Relaxed structures: Pd2Ni

Films of Pd2Ni with (100) faces were cut to different thicknesses. Each has the bulk's composition, and bare surfaces. Indices refer to the conventional cell of the ordered crystal (I4/mmm). On the cubic axes of the simpler crystal in which Ni and Pd aren't told apart, (100) is of the type {110}. The in-plane lattice was held at the bulk's, and all atoms relaxed.

The (100) surface of Pd2Ni (I4/mmm), 4.1 Å film, spin-polarized, relaxed in r2SCAN:
9
Lattice="10.8516 0 0 0 2.7446 0 0 0 15.7069" pbc="T T F"
Pd 1.569 1.372 6.474
Pd 9.282 1.372 6.474
Ni 5.426 1.372 6.741
Ni 0 0 7.853
Pd 3.562 0 7.853
Pd 7.29 0 7.853
Ni 5.426 1.372 8.966
Pd 1.569 1.372 9.233
Pd 9.282 1.372 9.233

The (100) surface of Pd2Ni (I4/mmm), 4.1 Å film, spin-polarized, relaxed in PBEsol:
9
Lattice="10.8822 0 0 0 2.7069 0 0 0 15.7069" pbc="T T F"
Pd 1.618 1.353 6.502
Pd 9.264 1.353 6.502
Ni 5.441 1.353 6.737
Ni 0 0 7.853
Pd 3.59 0 7.853
Pd 7.292 0 7.853
Ni 5.441 1.353 8.97
Pd 1.618 1.353 9.205
Pd 9.264 1.353 9.205

The (100) surface of Pd2Ni (I4/mmm), 5.4 Å film, spin-polarized, relaxed in r2SCAN:
12
Lattice="10.8516 0 0 0 2.7446 0 0 0 17.0604" pbc="T T F"
Ni 5.426 1.372 6.517
Pd 1.393 1.372 6.638
Pd 9.458 1.372 6.638
Pd 3.562 0 7.592
Pd 7.29 0 7.592
Ni 0 0 8.245
Ni 5.426 1.372 8.815
Pd 1.864 1.372 9.469
Pd 8.988 1.372 9.469
Pd 4.033 0 10.423
Pd 6.819 0 10.423
Ni 0 0 10.543

The (100) surface of Pd2Ni (I4/mmm), 5.4 Å film, spin-polarized, relaxed in PBEsol:
12
Lattice="10.8822 0 0 0 2.7069 0 0 0 17.0604" pbc="T T F"
Ni 5.441 1.353 6.527
Pd 1.392 1.353 6.663
Pd 9.49 1.353 6.663
Pd 3.555 0 7.601
Pd 7.328 0 7.601
Ni 0 0 8.267
Ni 5.441 1.353 8.794
Pd 1.887 1.353 9.459
Pd 8.996 1.353 9.459
Pd 4.049 0 10.397
Pd 6.834 0 10.397
Ni 0 0 10.533

The (100) surface of Pd2Ni (I4/mmm), 6.8 Å film, spin-polarized, relaxed in r2SCAN:
15
Lattice="10.8516 0 0 0 2.7446 0 0 0 18.4139" pbc="T T F"
Pd 1.628 1.372 6.522
Pd 9.224 1.372 6.522
Ni 5.426 1.372 6.694
Pd 3.666 0 7.792
Pd 7.186 0 7.792
Ni 0 0 7.863
Pd 1.698 1.372 9.207
Ni 5.426 1.372 9.207
Pd 9.153 1.372 9.207
Ni 0 0 10.551
Pd 3.666 0 10.622
Pd 7.186 0 10.622
Ni 5.426 1.372 11.72
Pd 1.628 1.372 11.891
Pd 9.224 1.372 11.891

The (100) surface of Pd2Ni (I4/mmm), 6.8 Å film, spin-polarized, relaxed in PBEsol:
15
Lattice="10.8822 0 0 0 2.7069 0 0 0 18.4139" pbc="T T F"
Pd 1.618 1.353 6.559
Pd 9.264 1.353 6.559
Ni 5.441 1.353 6.754
Pd 3.664 0 7.789
Pd 7.218 0 7.789
Ni 0 0 7.928
Pd 1.747 1.353 9.207
Ni 5.441 1.353 9.207
Pd 9.135 1.353 9.207
Ni 0 0 10.486
Pd 3.664 0 10.625
Pd 7.218 0 10.625
Ni 5.441 1.353 11.66
Pd 1.618 1.353 11.855
Pd 9.264 1.353 11.855
